Relaxed structures: PtF4

In PtF4, every Pt atom was replaced by Zr, Sn or Hf. Each began in the structure of PtF4, and the atoms and the lattice relaxed within its symmetry.

PtF4 (Fdd2), relaxed in PBEsol (doubtful):
{"group": "Fdd2", "cell": {"a": 9.316, "b": 9.48, "c": 5.893}, "sites": [["F", "16b", 0.1145, 0.0901, 0.2608], ["F", "16b", 0.1146, 0.0906, 0.7864], ["Pt", "8a", 0, 0, 0.0035]]}

PtF4 (Fdd2), relaxed in r2SCAN:
{"group": "Fdd2", "cell": {"a": 9.289, "b": 9.568, "c": 5.734}, "sites": [["F", "16b", 0.118, 0.0859, 0.7816], ["F", "16b", 0.1198, 0.0879, 0.265], ["Pt", "8a", 0, 0, 0.0049]]}

SnF4 (I41md), relaxed in PBEsol (doubtful):
{"group": "I4_1md", "cell": {"a": 6.727, "c": 6.136}, "sites": [["F", "8b", 0, 0.26, 0.4336], ["F", "8b", 0, 0.3071, 0.0075], ["Sn", "4a", 0, 0, 0.0199]]}

SnF4 (started in I41md), relaxed in r2SCAN:
{"group": "Fdd2", "cell": {"a": 9.583, "b": 9.585, "c": 5.824}, "sites": [["F", "16b", 0.0984, 0.4017, 0.4973], ["F", "16b", 0.116, 0.3841, 0.9464], ["Sn", "8a", 0, 0, 0.2646]]}

HfF4 (Fdd2), relaxed in PBEsol (doubtful):
{"group": "Fdd2", "cell": {"a": 9.507, "b": 10.463, "c": 6.005}, "sites": [["F", "16b", 0.1132, 0.0977, 0.2535], ["F", "16b", 0.123, 0.0808, 0.7956], ["Hf", "8a", 0, 0, 0.9997]]}

HfF4 (Fdd2), relaxed in r2SCAN:
{"group": "Fdd2", "cell": {"a": 9.571, "b": 10.488, "c": 5.723}, "sites": [["F", "16b", 0.1169, 0.0963, 0.2623], ["F", "16b", 0.1239, 0.078, 0.7859], ["Hf", "8a", 0, 0, 0.0016]]}

ZrF4 (Fddd), held on the lattice of PtF4, relaxed in PBEsol:
{"group": "Fddd", "origin": 2, "cell": {"a": 5.892, "b": 9.313, "c": 9.481}, "sites": [["F", "32h", 0.0673, 0.2805, 0.971], ["Zr", "8a", 0.125, 0.125, 0.125]]}

ZrF4 (Fddd), held on the lattice of PtF4, relaxed in r2SCAN:
{"group": "Fddd", "origin": 2, "cell": {"a": 5.734, "b": 9.289, "c": 9.567}, "sites": [["F", "32h", 0.061, 0.2795, 0.9714], ["Zr", "8a", 0.125, 0.125, 0.125]]}
